Crystal record: Co2Mo2Si3Ge (P4mm)

The starting structure is that of CoSi (Pm-3m), with 1/4 of the Si replaced by Ge and 1/2 of the Co replaced by Mo in one ordered arrangement.

We optimised the atoms and lattice with plane-wave r2SCAN in our DFT code, keeping the symmetry. For comparison we relaxed it with the hybrid HSE06 (our DFT code) and PBEsol (VASP).

Computing times, on virtual CPUs of a shared AMD EPYC server
Method | k-points | One run
r2SCAN (our DFT code) | 12×12×3 | 73 s on 1 CPU
r2SCAN (GPAW) | 12×12×3 | not given
PBEsol (VASP) | 12×12×3 | not given
r2SCAN+rVV10 (our DFT code) | 12×12×3 | 35 s on 1 CPU
HSE06 (our DFT code) | 10×10×3 | 55 s on 4 CPUs
RPA@r2SCAN (VASP) | n/a | not given
One run is the wall time to compute the 8-atom cell from scratch, at fixed geometry with those k-points, plus any analysis of its bands, orbitals and charges, which differs between methods. The RPA's time for a cell covers about twenty starts of its program, on the primitive cell and several k-meshes, which count as one run.

A machine-learned potential finds that this structure, once disturbed, distorts and gains at least 8 meV per atom. The properties listed below are for a state with no moment on Co. HSE06 tends to make a metal's bands too wide and its moments too large, so a GGA is often nearer to measurement. The density of states is a broadened average over interpolated bands, and can be 20% or more from the value at the Fermi level itself.

data_Co2Mo2Si3Ge
_symmetry_space_group_name_H-M 'P4mm'
_symmetry_Int_Tables_number 99
_cell_length_a 2.909
_cell_length_b 2.909
_cell_length_c 11.799
_cell_angle_alpha 90
_cell_angle_beta 90
_cell_angle_gamma 90
loop_
_atom_site_label
_atom_site_fract_x
_atom_site_fract_y
_atom_site_fract_z
Si1 0.5 0.5 0.8697
Si2 0.5 0.5 0.5989
Si3 0.5 0.5 0.38
Co1 0 0 0.4906
Co2 0 0 0.2723
Ge1 0.5 0.5 0.1508
Mo1 0 0 0.0017
Mo2 0 0 0.736

Method | Formation energy (eV/atom) | Volume per atom (Å³) | Density of states at E_F (states/eV per atom)
r2SCAN | −0.046 | 12.48 | 0.75
HSE06 | 0.037 | 12.34 | 0.50
PBEsol | −0.251 | 12.43 | 0.79

It has no band gap in r2SCAN, and the states at the Fermi level are mainly Mo d and Co d. It has none in HSE06 either.

At 0 K, the machine-learned potential PET-OMat-S finds it unstable against strain. The RPA's numerical error is about 5 meV per atom in a crystal with a clear gap and 15 in one without, or at times three times that, so it doesn't resolve smaller differences. Its formation energies count from magnetic elements whose own energies can be 0.1 to 0.2 eV per atom off. In RPA@r2SCAN (VASP), at the r2SCAN geometry, this crystal's formation energy from the elements is −0.046 eV/atom.